Trigonal Pd9Ag2Au from first principles

This crystal was built from Pd3Ag (Pm-3m) by replacing 33.3% of the Ag by Au in an ordered pattern.

How was it computed?
r2SCAN: meta-GGA DFT, gave the structure
HSE06: hybrid DFT, relaxed for itself
PBEsol: plane-wave DFT, relaxed for itself
PET-OMat-S: machine-learned potential, relaxed for itself

Computing times, on virtual CPUs of a shared Intel Xeon server
Method | k-points | One run
r2SCAN | 6×6×4 | 1.9 min on 1 CPU
PBEsol | 6×6×4 | 58 s on 1 CPU
r2SCAN+SOC | 6×6×4 | 2.4 min on 2 CPUs
HSE06 | 6×6×4 | 94 s on 8 CPUs
PET-OMat-S | n/a | under 1 s on 1 CPU
One run is the wall time to compute the 12-atom cell from scratch, at fixed geometry with those k-points, plus any analysis of its bands, orbitals and charges, which differs between methods.

HSE06 tends to make a metal's bands too wide and its moments too large, so a GGA is often nearer to measurement. The density of states is a broadened average over interpolated bands, and can be 20% or more from the value at the Fermi level itself.

What does the calculation predict?
Property | r2SCAN | HSE06 | PBEsol | PET-OMat-S
Formation energy (eV/atom) | −0.053 | −0.079 | −0.033 | −0.047
Volume per atom (Å³) | 15.46 | 15.53 | 15.04 | 15.88
Bulk modulus (GPa) | n/a | n/a | 187 | 152
Density of states within 0.4 eV of E_F (states/eV per atom) | 1.00 | 0.70 | 1.10 | n/a
Shear modulus (GPa) | n/a | n/a | 55 | 45
Debye temperature from elasticity (K) | n/a | n/a | 285 | 258

It has no band gap in r2SCAN, and the states at the Fermi level are mainly Pd d. It has none in HSE06 either.

What is known of its stability?
At 0 K, r2SCAN finds no imaginary vibration at the zone centre.

Where are the atoms?
The crystal is trigonal (P-3m1). Its primitive cell in POSCAR format:
Pd9Ag2Au
1.0
3.9496 0 -3.9496
0 -3.9496 -3.9496
-3.9651 3.9651 -3.9651
Pd Au Ag
9 1 2
Direct
0.6669 0.1665 0.6668
0 0.5 0
0.3331 0.8335 0.3332
0.5 0 0
0.8335 0.3331 0.3332
0.1665 0.6669 0.6668
0.5 0.5 0
0.8335 0.8335 0.3332
0.1665 0.1665 0.6668
0 0 0
0.3333 0.3333 0.3351
0.6667 0.6667 0.6649